Relaxed structures: LiSbO2

Sheets with different numbers of (001) layers were taken from layered LiSbO2, stacked as in the bulk. Indices refer to the conventional cell of the ordered crystal (P4mm). Each sheet stands free in vacuum, and its atoms and in-plane lattice relaxed.

LiSbO2 (P4mm), relaxed in rev-vdW-DF2 (VASP):
{"group": "P4mm", "cell": {"a": 3.794, "c": 4.059}, "sites": [["Li", "1b", 0.5, 0.5, 0.8529], ["O", "2c", 0, 0.5, 0.9736], ["Sb", "1a", 0, 0, 0.1998]]}

A sheet of LiSbO2 (P4mm), 1 layer, relaxed in rev-vdW-DF2 (VASP):
4
Lattice="3.7473 0 0 0 3.7473 0 0 0 14.4082" pbc="T T F"
Li 1.874 1.874 6.444
O 1.874 0 7.005
O 0 1.874 7.005
Sb 0 0 7.936

A sheet of LiSbO2 (P4mm), 2 layers, relaxed in rev-vdW-DF2 (VASP):
8
Lattice="3.7582 0 0 0 3.7582 0 0 0 18.4668" pbc="T T F"
Li 1.879 1.879 6.313
O 1.879 0 6.873
O 0 1.879 6.873
Sb 0 0 7.798
Li 1.879 1.879 10.647
O 1.879 0 11.195
O 0 1.879 11.195
Sb 0 0 12.119

A sheet of LiSbO2 (P4mm), 3 layers, relaxed in rev-vdW-DF2 (VASP):
12
Lattice="3.7637 0 0 0 3.7637 0 0 0 22.5255" pbc="T T F"
Li 1.882 1.882 6.223
O 1.882 0 6.781
O 0 1.882 6.781
Sb 0 0 7.703
Li 1.882 1.882 10.512
O 1.882 0 11.062
O 0 1.882 11.062
Sb 0 0 11.983
Li 1.882 1.882 14.802
O 1.882 0 15.347
O 0 1.882 15.347
Sb 0 0 16.269
